Relaxed structures: MgHg3Ge2Se8

Biaxial strain was applied to MgHg3Ge2Se8 in the (001) plane. Positive strain is tensile. Indices refer to the conventional cell of the ordered crystal (C2). On the tetragonal axes of the simpler crystal in which Mg and Hg aren't told apart, (001) is of the type {110}. The atoms and the rest of the lattice relaxed, so that the only stress is the imposed one.

MgHg3Ge2Se8 (C2), -0.8% biaxial strain in the (001) plane, relaxed in PBE (GPAW):
{"group": "C2", "cell": {"a": 8.163, "b": 11.449, "c": 8.261, "beta": 90.12}, "sites": [["Ge", "4c", 0.2477, 0.2501, 0.248], ["Hg", "2b", 0, 0.9999, 0.5], ["Hg", "4c", 0.2489, 0.7509, 0.2474], ["Mg", "2a", 0, 0.5019, 0], ["Se", "4c", 0.0225, 0.1164, 0.2157], ["Se", "4c", 0.0248, 0.6176, 0.7279], ["Se", "4c", 0.2155, 0.3791, 0.4764], ["Se", "4c", 0.2262, 0.885, 0.9742]]}

MgHg3Ge2Se8 (C2), +0.8% biaxial strain in the (001) plane, relaxed in PBE (GPAW):
{"group": "C2", "cell": {"a": 8.295, "b": 11.634, "c": 8.205, "beta": 90.15}, "sites": [["Ge", "4c", 0.2478, 0.7498, 0.7523], ["Hg", "2b", 0, 0.0015, 0.5], ["Hg", "4c", 0.2487, 0.2512, 0.7524], ["Mg", "2a", 0, 0.4996, 0], ["Se", "4c", 0.024, 0.8808, 0.7826], ["Se", "4c", 0.0261, 0.3798, 0.2702], ["Se", "4c", 0.2193, 0.6218, 0.5228], ["Se", "4c", 0.2294, 0.116, 0.0245]]}

MgHg3Ge2Se8 (C2), +1.6% biaxial strain in the (001) plane, relaxed in PBE (GPAW):
{"group": "C2", "cell": {"a": 8.36, "b": 11.726, "c": 8.18, "beta": 90.28}, "sites": [["Ge", "4c", 0.2479, 0.7499, 0.7525], ["Hg", "2b", 0, 0.0021, 0.5], ["Hg", "4c", 0.2486, 0.2521, 0.7522], ["Mg", "2a", 0, 0.5001, 0], ["Se", "4c", 0.0246, 0.8795, 0.7816], ["Se", "4c", 0.0268, 0.3785, 0.2692], ["Se", "4c", 0.2213, 0.6223, 0.5225], ["Se", "4c", 0.2312, 0.1166, 0.0239]]}

MgHg3Ge2Se8 (C2), +1.6% biaxial strain in the (001) plane, other dimensions held, relaxed in PBE (GPAW):
{"group": "C2", "cell": {"a": 8.36, "b": 11.726, "c": 8.233, "beta": 90.01}, "sites": [["Ge", "4c", 0.248, 0.75, 0.7525], ["Hg", "2b", 0, 0.0015, 0.5], ["Hg", "4c", 0.2487, 0.2514, 0.7521], ["Mg", "2a", 0, 0.4997, 0], ["Se", "4c", 0.0242, 0.8795, 0.7807], ["Se", "4c", 0.0264, 0.3786, 0.2683], ["Se", "4c", 0.222, 0.6229, 0.5232], ["Se", "4c", 0.2317, 0.1171, 0.0244]]}
